Computed properties of Ag5Zn2Ga4 (C2/m)

The starting structure is a calculated one from the Alexandria database (agm005663537).

r2SCAN: meta-GGA DFT (our DFT code), gave the structure
HSE06: hybrid DFT (our DFT code), at the r2SCAN geometry
PBEsol: plane-wave DFT (our DFT code), relaxed for itself
SevenNet-l3i5: machine-learned potential, relaxed for itself

Computing times, on virtual CPUs of a shared AMD EPYC server
Method | k-points | One run
r2SCAN (our DFT code) | 11×5×11 | 2.5 min on 4 CPUs
r2SCAN (VASP) | 11×5×11 | not given
PBEsol (our DFT code) | 11×5×11 | 1.7 min on 2 CPUs
HSE06 (our DFT code) | 10×5×10 | 1.7 min on 16 CPUs
SevenNet-l3i5 | n/a | under 1 s on 1 CPU
One run is the wall time to compute the 11-atom cell from scratch, at fixed geometry with those k-points, plus any analysis of its bands, orbitals and charges, which differs between methods.

HSE06 tends to make a metal's bands too wide and its moments too large, so a GGA is often nearer to measurement. The density of states is a broadened average over interpolated bands, and can be 20% or more from the value at the Fermi level itself.

The crystal is monoclinic (C2/m). Its primitive cell in fractional coordinates:
a, b, c = 3.086, 6.513, 9.371 Å; α, β, γ = 94.33°, 99.48°, 90°
Zn 0.0849 0.6803 0.1698
Zn 0.9151 0.3197 0.8302
Ga 0.2281 0.8262 0.4562
Ga 0.7719 0.1738 0.5438
Ga 0.4578 0.6615 0.9156
Ga 0.5422 0.3385 0.0844
Ag 0 0 0
Ag 0.3176 0.5222 0.6352
Ag 0.6824 0.4778 0.3648
Ag 0.3678 0.9715 0.7356
Ag 0.6322 0.0285 0.2644

At 0 K, PBEsol finds no imaginary vibration at the zone centre, though SevenNet-l3i5 finds almost no stiffness against one strain. In r2SCAN it is unstable against its elements.

Property | r2SCAN | HSE06 | PBEsol | SevenNet-l3i5
Formation energy (eV/atom) | 0.028 | n/a | −0.023 | −0.025
Volume per atom (Å³) | 16.84 | n/a | 16.41 | 17.61
Bulk modulus (GPa) | n/a | n/a | 91 | n/a
Density of states within 0.4 eV of E_F (states/eV per atom) | 0.27 | 0.23 | 0.28 | n/a
Highest phonon at Γ (cm⁻¹) | n/a | n/a | 195 | 178

It has no band gap in r2SCAN. It has none in HSE06 either.